Relaxed structures from a DFT study of interstitial Mo in CdS (P63mc)

They can include metastable forms and reference structures, such as a clean host or a free molecule. Learned potentials proposed many of the starting structures, and made any amorphous part.

A periodic cell (Cd24MoS24, charge +3, net moment 3 μB), relaxed in HSE06:
49
Lattice="8.2872 0 -6.7361 -4.1436 7.1769 -6.7361 4.1436 7.1769 6.7361" pbc="T T T"
Mo 4.145 7.174 -12.628
S 4.254 4.7 -7.54
S 1.94 8.308 -7.548
S 6.226 8.514 -7.544
Cd 2.225 5.944 -6.723
Cd 6.157 6.135 -6.722
Cd 4.03 9.44 -6.723
Cd 4.195 2.316 -6.628
Cd -0.085 9.559 -6.63
Cd 8.319 9.651 -6.628
S 8.27 2.123 -4.404
S -2.291 6.142 -4.406
S 6.469 13.273 -4.409
S 6.165 5.939 -4.22
S 2.057 6.059 -4.222
S 4.222 9.547 -4.222
S 4.054 2.4 -4.113
S 8.342 9.493 -4.113
S 0.06 9.654 -4.114
Cd 8.228 4.73 -3.509
Cd -0.003 4.857 -3.506
Cd 4.215 11.934 -3.511
Cd 1.997 1.202 -3.281
Cd 6.094 1.24 -3.297
Cd 4.077 4.811 -3.328
Cd 6.248 8.309 -3.323
Cd 10.404 8.297 -3.283
Cd 2.133 8.43 -3.318
Cd -1.957 8.462 -3.292
Cd 8.317 11.835 -3.288
Cd 0.053 12.036 -3.285
S 8.016 4.595 -0.981
S -0.032 5.104 -0.98
S 4.432 11.817 -0.985
S 4.008 4.739 -0.796
S 6.318 8.281 -0.792
S 2.093 8.503 -0.788
S 1.856 1.099 -0.642
S 10.547 8.232 -0.641
S 0.022 12.195 -0.642
Cd -0.043 2.856 -0.171
Cd 9.973 5.708 -0.177
Cd 2.498 12.96 -0.17
Cd 6.068 5.918 0.036
Cd 2.086 6.128 0.043
Cd 4.263 9.469 0.04
S 2.061 5.919 2.59
S 6.278 6.003 2.585
S 4.105 9.609 2.588

A periodic cell (Cd24MoS24, charge +2, net moment 4 μB), relaxed in HSE06:
49
Lattice="8.2872 0 -6.7361 -4.1436 7.1769 -6.7361 4.1436 7.1769 6.7361" pbc="T T T"
Mo 4.095 7.158 -12.548
Cd 1.972 8.341 -10.065
S 4.237 4.735 -7.57
S 2.039 8.303 -7.568
S 6.272 8.499 -7.541
Cd -1.713 5.99 -6.944
Cd 5.826 12.883 -6.789
Cd 4.259 2.345 -6.706
Cd 2.184 5.925 -6.734
Cd 6.179 6.106 -6.731
Cd 4.093 9.451 -6.7
Cd 0.061 9.625 -6.687
Cd 8.345 9.668 -6.618
S 8.279 2.167 -4.393
S -2.286 6.131 -4.355
S 4.161 2.443 -4.198
S 2.025 6.019 -4.223
S 6.171 5.96 -4.223
S 4.177 9.502 -4.191
S 6.169 13.111 -4.242
S 8.342 9.502 -4.097
S 0.055 9.658 -4.144
Cd 8.201 4.688 -3.501
Cd -0.08 4.86 -3.516
Cd 2.105 1.251 -3.411
Cd 4.098 11.877 -3.398
Cd 4.083 4.826 -3.341
Cd 6.239 8.323 -3.31
Cd 10.407 8.281 -3.272
Cd 2.087 8.382 -3.321
Cd -1.971 8.473 -3.304
Cd 8.219 11.874 -3.326
Cd -0.003 12.028 -3.257
S 8.034 4.604 -0.96
S -0.03 5.021 -0.967
S 2.144 1.254 -0.86
S 4.316 11.83 -0.872
S 4.056 4.811 -0.814
S 6.316 8.328 -0.775
S 2.08 8.463 -0.789
S 10.56 8.221 -0.655
S -0.001 12.181 -0.63
Cd 0.144 2.721 -0.254
Cd 2.061 6.089 0.045
Cd 6.11 5.954 0.056
Cd 4.224 9.466 0.068
S 2.021 5.909 2.587
S 6.208 5.999 2.595
S 4.109 9.591 2.603

A periodic cell (Cd24MoS24, charge +1, net moment 5 μB), relaxed in HSE06:
49
Lattice="8.2872 0 -6.7361 -4.1436 7.1769 -6.7361 4.1436 7.1769 6.7361" pbc="T T T"
Mo 4.257 7.245 -11.616
S 4.139 4.756 -7.513
S 2.037 8.366 -7.517
S 6.212 8.378 -7.528
Cd 8.249 2.481 -6.785
Cd 2.07 5.971 -6.722
Cd 6.2 5.979 -6.733
Cd 4.123 9.562 -6.747
Cd 8.295 9.569 -6.721
S 4.088 2.413 -4.184
S 8.256 2.454 -4.164
S -2.03 5.919 -4.179
S 2.09 6 -4.196
S 6.207 5.984 -4.205
S 8.29 9.516 -4.193
S 0.067 9.612 -4.198
S 4.165 9.571 -4.215
S 6.235 13.164 -4.182
Cd 4.149 4.802 -3.354
Cd 2.115 8.382 -3.354
Cd 6.204 8.36 -3.356
Cd 4.118 11.93 -3.374
Cd 2.053 1.187 -3.327
Cd 6.09 1.27 -3.268
Cd 0.11 4.732 -3.348
Cd 8.293 4.903 -3.339
Cd -1.906 8.46 -3.27
Cd 8.301 11.817 -3.264
S 2.029 1.175 -0.785
S 0.001 4.833 -0.834
S 4.127 4.773 -0.825
S 8.253 4.775 -0.825
S 6.203 8.349 -0.829
S 2.065 8.377 -0.827
S 10.346 8.368 -0.81
S 4.186 11.92 -0.849
S -0.005 11.958 -0.811
Cd 2.142 13.085 -0.064
Cd 4.096 2.392 0.008
Cd 10.311 5.95 -0.042
Cd 2.087 5.996 0.013
Cd 6.184 5.97 0.015
Cd 4.141 9.535 0.011
Cd 8.259 9.527 0.022
S 2.096 5.985 2.546
S 6.235 5.993 2.55
S 4.145 9.556 2.546
Cd 4.17 4.815 3.388
Cd 2.086 8.367 3.387

A periodic cell (Cd24MoS24, net moment 4 μB), relaxed in HSE06:
49
Lattice="8.2872 0 -6.7361 -4.1436 7.1769 -6.7361 4.1436 7.1769 6.7361" pbc="T T T"
Cd 2.207 8.399 -10.006
Cd 3.62 4.398 -8.963
S 6.162 8.275 -7.774
S 2.136 8.37 -7.495
Cd 4.26 9.582 -6.754
S 4.158 4.798 -6.641
Cd 4.221 2.237 -6.451
Cd 1.943 6.064 -6.518
Cd 6.337 6.092 -6.546
Mo 7.787 11.607 -4.856
S 8.418 9.252 -4.635
S 6.122 13.394 -4.509
S -2.331 5.773 -4.288
S 8.319 2.428 -4.25
S -0.005 9.487 -4.236
S 4.231 9.612 -4.238
S 4.196 2.337 -3.965
S 1.916 5.997 -4.024
S 6.241 6.097 -4.036
Cd -2.114 8.186 -3.6
Cd 4.11 4.828 -3.472
Cd 2.164 8.424 -3.456
Cd 0.014 11.884 -3.456
Cd 4.247 12.038 -3.52
Cd 8.309 4.813 -3.427
Cd 6.368 8.562 -3.353
Cd -0.215 4.806 -3.332
S 10.341 8.507 -1.003
S 4.148 4.787 -0.882
S 8.246 4.765 -0.898
S 2.231 8.373 -0.931
S -0.024 11.943 -0.854
S 4.219 12.005 -0.944
S 2.066 1.18 -0.795
S -0.029 4.816 -0.799
S 6.317 8.431 -0.81
Cd 0.009 9.395 -0.424
Cd 10.258 6.107 -0.309
Cd 4.168 2.415 -0.057
Cd 2.094 5.989 -0.066
Cd 6.19 6.005 -0.061
Cd 2.137 13.12 -0.057
Cd -0.017 2.401 -0.033
Cd 4.225 9.639 -0.029
S 2.124 5.957 2.49
S 6.207 5.962 2.497
S 4.256 9.622 2.499
Cd 2.2 8.387 3.195
Cd 6.222 8.317 3.412

A periodic cell (Cd24MoS24, charge +4, net moment 2 μB), relaxed in HSE06:
49
Lattice="8.2872 0 -6.7361 -4.1436 7.1769 -6.7361 4.1436 7.1769 6.7361" pbc="T T T"
Mo 4.15 7.08 -12.443
S 4.256 4.718 -7.615
S 1.906 8.318 -7.537
S 6.228 8.522 -7.521
Cd 8.236 2.863 -6.817
Cd 2.241 5.954 -6.762
Cd 4.213 2.327 -6.67
Cd 6.147 6.139 -6.749
Cd 4.014 9.433 -6.739
Cd -0.119 9.566 -6.621
Cd 8.337 9.616 -6.624
S -2.291 6.237 -4.485
S 6.461 13.369 -4.498
S 8.267 2.088 -4.361
S 6.161 5.938 -4.251
S 2.088 6.064 -4.261
S 4.035 2.433 -4.154
S 4.223 9.474 -4.24
S 8.344 9.511 -4.114
S 0.081 9.665 -4.11
Cd 8.205 4.779 -3.481
Cd 0.254 4.697 -3.391
Cd 3.99 11.77 -3.445
Cd 2.012 1.213 -3.278
Cd 6.047 1.327 -3.26
Cd 4.097 4.829 -3.319
Cd 6.266 8.294 -3.321
Cd 10.399 8.313 -3.269
Cd 2.123 8.397 -3.306
Cd 8.316 11.85 -3.347
Cd 0.032 12.039 -3.272
Cd -1.931 8.539 -3.244
S 7.998 4.591 -0.97
S 4.439 11.811 -0.981
S -0.017 5.098 -0.941
S 4.012 4.737 -0.796
S 6.333 8.286 -0.8
S 2.099 8.479 -0.787
S 1.808 1.109 -0.64
S 10.592 8.243 -0.637
S 0.028 12.18 -0.584
Cd 9.994 5.738 -0.339
Cd 2.487 13.006 -0.307
Cd 6.058 5.931 0.035
Cd 4.268 9.455 0.019
Cd 2.107 6.122 0.077
S 2.054 5.924 2.626
S 6.245 6.017 2.592
S 4.106 9.56 2.562

A periodic cell (Cd24MoS24, charge +6), relaxed in HSE06:
49
Lattice="8.2872 0 -6.7361 -4.1436 7.1769 -6.7361 4.1436 7.1769 6.7361" pbc="T T T"
Mo 4.812 6.879 -12.307
S 4.167 8.821 -11.157
Cd 1.819 8.282 -10.008
S 1.95 8.316 -7.568
S 4.161 4.873 -7.465
S 6.225 8.45 -7.517
Cd 8.002 2.603 -6.881
Cd 4.103 2.485 -6.716
Cd 6.195 6.08 -6.669
Cd 4.041 9.374 -6.725
Cd 0.031 9.584 -6.685
Cd 2.072 6.002 -6.615
Cd 8.246 9.562 -6.545
S 6.616 13.317 -4.486
S -2.03 5.958 -4.302
S 4.148 2.481 -4.176
S 6.166 5.953 -4.167
S 4.237 9.441 -4.247
S 0.117 9.56 -4.186
S 2.109 6.085 -4.135
S 8.23 9.544 -4.085
Cd 4.555 11.779 -3.638
Cd 4.114 4.836 -3.253
Cd 8.242 5.091 -3.265
Cd 0.415 4.63 -3.189
Cd 6.212 8.28 -3.199
Cd 2.184 8.434 -3.238
Cd -1.875 8.616 -3.176
Cd 8.162 11.785 -3.124
Cd 2.3 12.927 -1.4
S 4.459 11.871 -1.108
S 10.247 8.412 -0.871
S 8.148 4.598 -0.838
S -0.009 4.909 -0.766
S 2 8.515 -0.756
S 3.999 4.765 -0.715
S 6.212 8.318 -0.66
S 1.858 0.929 -0.343
Cd 9.986 6.051 -0.241
S 0.055 12.313 -0.243
Cd 6.131 5.897 -0.1
Cd 4.123 9.61 -0.054
Cd 2.037 6.153 0.059
S 4.076 9.634 2.507
S 2.07 6.005 2.601
S 6.401 5.938 2.735
Cd 6.187 8.428 2.707
Cd 4.169 4.807 2.827
Cd 2.062 8.42 3.354

A periodic cell (Cd24MoS24, charge +5, net moment 1 μB), relaxed in HSE06:
49
Lattice="8.2872 0 -6.7361 -4.1436 7.1769 -6.7361 4.1436 7.1769 6.7361" pbc="T T T"
Mo 4.706 6.823 -12.138
Cd 6.338 8.639 -9.891
S 1.896 8.37 -7.54
S 6.223 8.479 -7.478
S 4.159 4.859 -7.443
Cd 8.079 2.608 -6.914
Cd 4.095 2.455 -6.703
Cd 2.072 6.038 -6.65
Cd 6.202 6.095 -6.672
Cd 4.014 9.399 -6.714
Cd -0.147 9.523 -6.65
Cd 8.244 9.717 -6.587
S 6.629 13.323 -4.46
S 8.308 1.846 -4.424
S 4.145 2.443 -4.166
S -2.065 5.95 -4.183
S 6.201 5.895 -4.165
S 2.134 6.081 -4.158
S 4.239 9.424 -4.227
S 8.231 9.518 -4.109
S 0.087 9.554 -4.143
Cd 4.54 11.776 -3.641
Cd 10.343 8.401 -3.369
Cd 6.083 1.201 -3.262
Cd 4.12 4.802 -3.26
Cd 8.282 4.918 -3.337
Cd 0.414 4.638 -3.228
Cd 6.232 8.233 -3.223
Cd 2.162 8.427 -3.225
Cd 8.163 11.729 -3.097
Cd 2.332 13.056 -1.435
S 4.445 11.892 -1.115
S 8.195 4.616 -0.858
S 10.263 8.43 -0.856
S -0.014 4.937 -0.811
S 4.004 4.73 -0.724
S 6.199 8.308 -0.685
S 1.978 8.516 -0.74
S 0.121 12.323 -0.375
S 1.782 0.903 -0.308
Cd 10.103 6.025 -0.318
Cd 6.142 5.872 -0.112
Cd 4.111 9.614 -0.081
Cd 2.053 6.138 0.047
S 4.076 9.622 2.493
S 6.425 5.917 2.637
S 2.088 5.984 2.598
Cd 6.179 8.401 2.722
Cd 4.194 4.8 2.945

A periodic cell (Cd24MoS24, charge +2, net moment 2 μB), relaxed in HSE06:
49
Lattice="8.2872 0 -6.7361 -4.1436 7.1769 -6.7361 4.1436 7.1769 6.7361" pbc="T T T"
Mo 4.24 7.13 -12.702
Cd 2.027 8.374 -10.062
Cd 4.17 4.678 -9.975
S 1.958 8.303 -7.555
S 4.211 4.687 -7.484
S 6.224 8.526 -7.469
Cd 2.177 5.941 -6.693
Cd 6.131 6.127 -6.712
Cd -0.098 9.538 -6.657
Cd 4.016 9.468 -6.692
Cd 4.262 2.265 -6.645
Cd 8.337 9.694 -6.616
S 8.324 2.128 -4.385
S 6.463 13.223 -4.402
S -2.273 6.151 -4.251
S 6.181 5.933 -4.203
S 2.055 6.041 -4.189
S 4.223 9.572 -4.186
S 4.112 2.371 -4.125
S 8.372 9.513 -4.1
S 0.063 9.637 -4.137
Cd 8.246 4.669 -3.526
Cd -0.076 4.876 -3.529
Cd 4.245 11.989 -3.505
Cd 2.017 1.219 -3.307
Cd 4.09 4.782 -3.344
Cd 6.274 8.317 -3.348
Cd 2.134 8.428 -3.321
Cd -1.946 8.477 -3.217
S 7.995 4.605 -0.986
S -0.072 5.091 -0.982
S 4.337 11.877 -0.953
S 4.002 4.737 -0.808
S 6.321 8.305 -0.807
S 2.091 8.498 -0.79
S 1.858 1.19 -0.711
S 10.577 8.207 -0.688
S -0.073 12.143 -0.725
Cd 9.974 5.704 -0.175
Cd -0.04 2.841 -0.149
Cd 2.399 12.993 -0.088
Cd 6.053 5.938 0.012
Cd 2.052 6.111 0.006
Cd 4.263 9.498 0.011
S 2.053 5.914 2.549
S 6.273 6.01 2.557
S 4.122 9.616 2.555
Cd 4.192 4.85 3.416
Cd 2.145 8.286 3.452

A periodic cell (Cd24MoS24, charge +1, net moment 1 μB), relaxed in HSE06:
49
Lattice="8.2872 0 -6.7361 -4.1436 7.1769 -6.7361 4.1436 7.1769 6.7361" pbc="T T T"
Mo 4.316 7.077 -12.727
Cd 4.17 4.687 -9.95
Cd 2.031 8.377 -10.039
Cd 6.292 8.45 -9.963
S 1.95 8.339 -7.525
S 6.207 8.498 -7.463
S 4.191 4.679 -7.45
Cd 2.167 5.966 -6.686
Cd 6.135 6.103 -6.704
Cd 4.022 9.499 -6.69
Cd 8.305 9.707 -6.638
S 8.3 2.168 -4.353
S 6.433 13.215 -4.312
S 6.205 5.92 -4.188
S 2.053 6.031 -4.175
S -2.29 6.131 -4.204
S 4.207 9.56 -4.176
S 4.118 2.366 -4.139
S 8.35 9.524 -4.115
S 0.027 9.608 -4.147
Cd 8.287 4.652 -3.502
Cd -0.112 4.891 -3.536
Cd 4.278 11.993 -3.516
Cd 4.101 4.773 -3.354
Cd 6.269 8.31 -3.353
Cd 2.018 1.223 -3.29
Cd 2.107 8.424 -3.327
Cd 0.053 12.004 -3.335
S -0.073 5.076 -0.975
S 4.362 11.87 -0.959
S 8.06 4.651 -0.948
S 4.037 4.756 -0.816
S 6.31 8.319 -0.812
S 2.071 8.489 -0.795
S -0.092 12.1 -0.792
S 1.849 1.225 -0.742
S 10.579 8.236 -0.743
Cd 2.395 12.988 -0.155
Cd -0.034 2.809 -0.134
Cd 10.054 5.755 -0.104
Cd 6.087 5.946 0.017
Cd 2.054 6.097 -0.012
Cd 4.244 9.505 0.002
Cd 3.987 2.368 0.066
Cd 8.425 9.423 0.075
S 2.067 5.928 2.528
S 4.124 9.623 2.536
S 6.278 6.007 2.558
Cd 2.137 8.304 3.425

A periodic cell (Cd24MoS24, charge +1, net moment 3 μB), relaxed in HSE06:
49
Lattice="8.2872 0 -6.7361 -4.1436 7.1769 -6.7361 4.1436 7.1769 6.7361" pbc="T T T"
Mo 4.506 7.204 -11.335
Cd 4.213 4.63 -9.897
Cd 6.302 8.392 -9.699
S 2.023 8.42 -7.467
S 4.155 4.785 -7.44
S 6.253 8.391 -7.248
Cd 8.181 2.406 -6.88
Cd 2.073 6.017 -6.698
Cd -0.109 9.544 -6.664
Cd 4.11 9.584 -6.662
Cd 6.241 5.945 -6.624
S -2 5.761 -4.439
S 8.06 2.391 -4.329
S 4.024 2.438 -4.207
S 2.096 6.046 -4.173
S 8.271 9.551 -4.154
S 6.392 13.327 -4.195
S 6.249 5.925 -4.105
S -0.061 9.533 -4.14
S 4.158 9.617 -4.141
Cd 0.131 4.731 -3.369
Cd 6.2 8.334 -3.37
Cd 4.2 12.018 -3.418
Cd 4.129 4.804 -3.329
Cd 8.352 4.775 -3.308
Cd 2.068 8.447 -3.338
Cd 6.019 1.376 -3.205
S 2.006 1.2 -0.874
S -0.022 4.81 -0.873
S 10.282 8.357 -0.911
S -0.027 11.933 -0.937
S 4.229 11.97 -0.908
S 4.131 4.744 -0.799
S 8.322 4.772 -0.793
S 2.069 8.383 -0.812
S 6.198 8.35 -0.84
Cd 2.088 13.101 -0.282
Cd 4.151 9.583 -0.053
Cd 2.065 5.978 -0.042
Cd 6.211 5.962 -0.043
Cd 10.407 6.002 -0.046
Cd 8.254 9.526 0.008
Cd 0.079 9.639 0.069
S 2.072 5.946 2.49
S 6.259 5.978 2.503
S 4.106 9.569 2.486
Cd 4.169 4.774 3.263
Cd 2.065 8.329 3.301
Cd 6.143 8.362 3.325

A periodic cell (Cd24MoS24, charge +5, net moment 1 μB), relaxed in DD-RSH-CAM:
49
Lattice="8.2872 0 -6.7361 -4.1436 7.1769 -6.7361 4.1436 7.1769 6.7361" pbc="T T T"
Mo 4.705 6.826 -12.145
Cd 6.344 8.635 -9.887
S 1.889 8.368 -7.543
S 6.223 8.485 -7.473
S 4.164 4.863 -7.438
Cd 8.08 2.618 -6.921
Cd 4.098 2.457 -6.701
Cd 6.203 6.102 -6.663
Cd 4.008 9.394 -6.711
Cd -0.156 9.519 -6.652
Cd 2.074 6.038 -6.647
Cd 8.242 9.729 -6.584
S 6.638 13.324 -4.475
S 8.313 1.843 -4.433
S 4.145 2.443 -4.162
S 6.203 5.889 -4.157
S -2.069 5.953 -4.199
S 2.136 6.085 -4.154
S 4.243 9.421 -4.223
S 8.226 9.516 -4.104
S 0.089 9.555 -4.145
Cd 4.547 11.78 -3.656
Cd 10.339 8.399 -3.368
Cd 6.087 1.199 -3.267
Cd 4.119 4.802 -3.254
Cd 8.281 4.884 -3.349
Cd 0.406 4.647 -3.232
Cd 6.232 8.229 -3.212
Cd 2.163 8.43 -3.222
Cd 8.164 11.729 -3.093
Cd 2.346 13.054 -1.442
S 4.46 11.888 -1.126
S 8.19 4.606 -0.863
S 10.266 8.429 -0.852
S -0.016 4.95 -0.813
S 3.999 4.73 -0.715
S 6.199 8.303 -0.669
S 1.974 8.524 -0.735
S 0.125 12.335 -0.383
S 1.773 0.899 -0.314
Cd 10.099 6.019 -0.33
Cd 6.142 5.864 -0.103
Cd 4.111 9.617 -0.079
Cd 2.051 6.144 0.054
S 4.069 9.626 2.495
S 6.43 5.915 2.638
S 2.082 5.979 2.607
Cd 6.174 8.402 2.715
Cd 4.193 4.801 2.954

A periodic cell (Cd24MoS24, charge +4, net moment 2 μB), relaxed in DD-RSH-CAM:
49
Lattice="8.2872 0 -6.7361 -4.1436 7.1769 -6.7361 4.1436 7.1769 6.7361" pbc="T T T"
Mo 4.149 7.086 -12.449
S 4.265 4.713 -7.612
S 1.898 8.312 -7.537
S 6.226 8.532 -7.521
Cd 2.247 5.949 -6.761
Cd 4.217 2.324 -6.667
Cd 6.148 6.147 -6.748
Cd 4.007 9.429 -6.738
Cd -0.125 9.563 -6.618
Cd 8.338 9.622 -6.622
S -2.295 6.237 -4.495
S 6.464 13.37 -4.506
S 8.267 2.086 -4.37
S 6.16 5.934 -4.251
S 2.084 6.066 -4.261
S 4.032 2.432 -4.15
S 4.226 9.474 -4.24
S 8.346 9.506 -4.11
S 0.082 9.668 -4.107
Cd 8.202 4.765 -3.485
Cd 4.013 11.779 -3.458
Cd 0.233 4.711 -3.401
Cd 2.008 1.215 -3.274
Cd 6.047 1.325 -3.261
Cd 4.094 4.83 -3.319
Cd 6.266 8.29 -3.32
Cd 10.401 8.311 -3.264
Cd 2.125 8.398 -3.305
Cd 8.314 11.846 -3.345
Cd 0.035 12.04 -3.266
Cd -1.931 8.537 -3.246
S 7.985 4.584 -0.974
S 4.453 11.805 -0.99
S -0.017 5.115 -0.948
S 4.004 4.735 -0.794
S 6.339 8.279 -0.797
S 2.101 8.486 -0.785
S 1.797 1.104 -0.63
S 10.603 8.236 -0.627
S 0.03 12.191 -0.577
Cd 9.986 5.731 -0.348
Cd 2.497 12.999 -0.316
Cd -0.051 2.876 -0.091
Cd 6.053 5.926 0.041
Cd 4.274 9.455 0.021
Cd 2.106 6.128 0.082
S 2.052 5.92 2.635
S 6.25 6.019 2.6
S 4.103 9.564 2.566

A periodic cell (Cd24MoS24, charge +3, net moment 3 μB), relaxed in DD-RSH-CAM:
49
Lattice="8.2872 0 -6.7361 -4.1436 7.1769 -6.7361 4.1436 7.1769 6.7361" pbc="T T T"
Mo 4.145 7.174 -12.62
S 4.259 4.697 -7.539
S 1.934 8.305 -7.547
S 6.226 8.52 -7.543
Cd 2.229 5.941 -6.722
Cd 6.158 6.14 -6.722
Cd 4.026 9.438 -6.723
Cd 4.201 2.312 -6.628
Cd -0.092 9.555 -6.629
Cd 8.319 9.658 -6.627
S 8.271 2.122 -4.414
S -2.293 6.142 -4.416
S 6.47 13.275 -4.419
S 6.167 5.936 -4.219
S 2.055 6.06 -4.221
S 4.223 9.549 -4.221
S 4.052 2.399 -4.112
S 8.344 9.492 -4.111
S 0.059 9.657 -4.113
Cd 8.228 4.721 -3.512
Cd -0.011 4.862 -3.51
Cd 4.224 11.938 -3.515
Cd 1.995 1.203 -3.275
Cd 6.095 1.241 -3.297
Cd 4.076 4.81 -3.328
Cd 6.248 8.308 -3.323
Cd 10.405 8.296 -3.276
Cd 2.133 8.431 -3.318
Cd -1.958 8.461 -3.294
Cd 8.316 11.837 -3.289
Cd 0.054 12.037 -3.279
S 8.004 4.589 -0.986
S -0.031 5.118 -0.986
S 4.444 11.81 -0.99
S 4.004 4.736 -0.795
S 6.322 8.278 -0.79
S 2.093 8.508 -0.786
S 1.846 1.094 -0.634
S 10.557 8.227 -0.633
S 0.023 12.206 -0.634
Cd -0.043 2.864 -0.179
Cd 9.967 5.704 -0.185
Cd 2.505 12.957 -0.178
Cd 6.065 5.915 0.038
Cd 2.086 6.131 0.045
Cd 4.266 9.468 0.042
S 2.06 5.917 2.595
S 6.28 6.004 2.589
S 4.104 9.61 2.593

A periodic cell (Cd24MoS24, charge +2, net moment 4 μB), relaxed in DD-RSH-CAM:
49
Lattice="8.2872 0 -6.7361 -4.1436 7.1769 -6.7361 4.1436 7.1769 6.7361" pbc="T T T"
Mo 4.097 7.159 -12.544
S 4.241 4.734 -7.57
S 2.035 8.301 -7.567
S 6.273 8.504 -7.541
Cd -1.707 5.981 -6.948
Cd 5.822 12.881 -6.797
Cd 4.264 2.344 -6.708
Cd 2.187 5.923 -6.734
Cd 6.179 6.11 -6.73
Cd 4.092 9.449 -6.7
Cd 0.055 9.623 -6.686
Cd 8.346 9.672 -6.618
S 8.279 2.171 -4.4
S -2.283 6.128 -4.362
S 4.16 2.443 -4.197
S 2.023 6.019 -4.222
S 6.171 5.96 -4.222
S 4.178 9.502 -4.19
S 6.17 13.114 -4.249
S 8.344 9.5 -4.095
S 0.054 9.659 -4.143
Cd 8.199 4.685 -3.503
Cd -0.083 4.861 -3.518
Cd 2.104 1.252 -3.407
Cd 4.101 11.878 -3.4
Cd 6.117 1.167 -3.329
Cd 4.082 4.827 -3.341
Cd 6.24 8.323 -3.31
Cd 10.407 8.28 -3.269
Cd 2.087 8.382 -3.321
Cd -1.974 8.471 -3.306
Cd 8.22 11.874 -3.326
Cd -0.003 12.028 -3.253
S 8.025 4.599 -0.964
S -0.031 5.034 -0.971
S 2.134 1.248 -0.852
S 4.327 11.822 -0.876
S 4.053 4.81 -0.813
S 6.32 8.327 -0.773
S 2.08 8.465 -0.789
S 10.565 8.219 -0.652
S 0 12.186 -0.626
Cd 0.138 2.73 -0.26
Cd 2.06 6.091 0.046
Cd 6.109 5.953 0.057
Cd 4.225 9.463 0.071
S 2.021 5.908 2.59
S 6.209 5.999 2.599
S 4.108 9.59 2.608

A periodic cell (Cd24MoS24, net moment 4 μB), relaxed in DD-RSH-CAM:
49
Lattice="8.2872 0 -6.7361 -4.1436 7.1769 -6.7361 4.1436 7.1769 6.7361" pbc="T T T"
Cd 2.21 8.397 -10.005
Cd 3.609 4.392 -8.951
S 6.158 8.272 -7.779
S 2.134 8.367 -7.492
Cd 4.257 9.578 -6.756
S 4.16 4.798 -6.626
Cd 1.944 6.063 -6.509
Cd 6.337 6.094 -6.538
Cd 4.223 2.237 -6.439
Mo 7.773 11.598 -4.86
S 8.42 9.245 -4.655
S 6.123 13.402 -4.524
S 8.319 2.43 -4.25
S -2.335 5.771 -4.279
S -0.005 9.488 -4.235
S 4.236 9.614 -4.239
S 4.197 2.335 -3.952
S 1.913 5.997 -4.015
S 6.243 6.103 -4.026
Cd -2.114 8.187 -3.604
Cd 4.11 4.829 -3.476
Cd 2.167 8.425 -3.459
Cd 0.014 11.885 -3.452
Cd 4.253 12.041 -3.523
Cd 8.309 4.814 -3.426
Cd 6.375 8.566 -3.351
Cd -0.216 4.804 -3.328
S 10.337 8.52 -1.012
S 4.148 4.787 -0.886
S 8.245 4.763 -0.897
S 2.242 8.369 -0.935
S -0.031 11.939 -0.85
S 4.221 12.009 -0.946
S 2.066 1.176 -0.791
S -0.03 4.817 -0.796
S 6.322 8.434 -0.807
Cd 0.014 9.386 -0.443
Cd 10.254 6.118 -0.324
Cd 4.167 2.416 -0.059
Cd 2.095 5.988 -0.067
Cd 6.189 6.005 -0.063
Cd 2.134 13.116 -0.053
Cd -0.017 2.401 -0.034
Cd 4.228 9.642 -0.031
S 2.125 5.957 2.491
S 6.208 5.96 2.497
S 4.259 9.623 2.499
Cd 2.2 8.389 3.187
Cd 6.222 8.315 3.415

A periodic cell (Cd24MoS24, charge +6), relaxed in DD-RSH-CAM:
49
Lattice="8.2872 0 -6.7361 -4.1436 7.1769 -6.7361 4.1436 7.1769 6.7361" pbc="T T T"
Mo 4.81 6.879 -12.308
S 4.169 8.816 -11.165
Cd 1.82 8.282 -10.013
S 1.944 8.311 -7.57
S 4.167 4.877 -7.46
S 6.225 8.456 -7.515
Cd 8.001 2.613 -6.886
Cd 4.106 2.487 -6.715
Cd 6.196 6.089 -6.661
Cd 4.036 9.369 -6.721
Cd 0.023 9.579 -6.688
Cd 2.075 6.001 -6.611
Cd 8.242 9.575 -6.542
S 6.63 13.321 -4.5
S -2.031 5.961 -4.317
S 4.147 2.485 -4.173
S 6.165 5.95 -4.159
S 4.243 9.44 -4.243
S 0.119 9.559 -4.188
S 2.11 6.09 -4.13
S 8.224 9.542 -4.08
Cd 4.564 11.784 -3.654
Cd 10.345 8.418 -3.381
Cd 8.239 5.059 -3.276
Cd 0.409 4.637 -3.191
Cd 4.112 4.838 -3.245
Cd 6.212 8.276 -3.186
Cd 2.186 8.439 -3.236
Cd -1.87 8.611 -3.174
Cd 8.164 11.784 -3.121
Cd 2.312 12.92 -1.409
S 4.473 11.868 -1.12
S 10.251 8.411 -0.868
S 8.143 4.586 -0.842
S -0.011 4.922 -0.767
S 1.997 8.525 -0.752
S 3.993 4.765 -0.704
S 6.214 8.312 -0.643
S 1.846 0.921 -0.34
Cd 9.982 6.046 -0.253
S 0.058 12.325 -0.244
Cd 6.133 5.888 -0.088
Cd 4.124 9.614 -0.053
Cd 2.035 6.161 0.064
S 4.07 9.638 2.509
S 2.065 6 2.609
S 6.41 5.936 2.728
Cd 6.184 8.429 2.691
Cd 4.17 4.808 2.821
